Relaxed structures: MgGeN2

A uniaxial stress strained MgGeN2 along [010]. Positive strain is tensile. Indices refer to the conventional cell of the ordered crystal (Pna21). The atoms and the rest of the lattice relaxed, so that the only stress is the imposed one.

MgGeN2 (Pna21), +1% uniaxial strain along [010], relaxed in PBEsol (VASP):
{"group": "Pna2_1", "cell": {"a": 5.477, "b": 6.686, "c": 5.16}, "sites": [["Ge", "4a", 0.0734, 0.1258, 0.007], ["Mg", "4a", 0.0834, 0.6234, 0.9989], ["N", "4a", 0.0583, 0.1062, 0.3679], ["N", "4a", 0.0987, 0.6442, 0.4062]]}

MgGeN2 (Pna21), +2% uniaxial strain along [010], relaxed in PBEsol (VASP):
{"group": "Pna2_1", "cell": {"a": 5.454, "b": 6.752, "c": 5.147}, "sites": [["Ge", "4a", 0.0732, 0.1258, 0.0067], ["Mg", "4a", 0.0823, 0.6235, 0.998], ["N", "4a", 0.0567, 0.1057, 0.3685], ["N", "4a", 0.0971, 0.6447, 0.4068]]}

MgGeN2 (Pna21), +3% uniaxial strain along [010], relaxed in PBEsol (VASP):
{"group": "Pna2_1", "cell": {"a": 5.431, "b": 6.819, "c": 5.132}, "sites": [["Ge", "4a", 0.073, 0.1257, 0.0063], ["Mg", "4a", 0.0812, 0.6236, 0.9971], ["N", "4a", 0.0552, 0.1052, 0.3691], ["N", "4a", 0.0955, 0.6452, 0.4075]]}

MgGeN2 (Pna21), +3% uniaxial strain along [010], other dimensions held, relaxed in PBEsol (VASP):
{"group": "Pna2_1", "cell": {"a": 5.499, "b": 6.819, "c": 5.174}, "sites": [["Ge", "4a", 0.0727, 0.1258, 0.0065], ["Mg", "4a", 0.083, 0.6236, 0.9976], ["N", "4a", 0.0561, 0.105, 0.3681], ["N", "4a", 0.098, 0.6454, 0.4078]]}
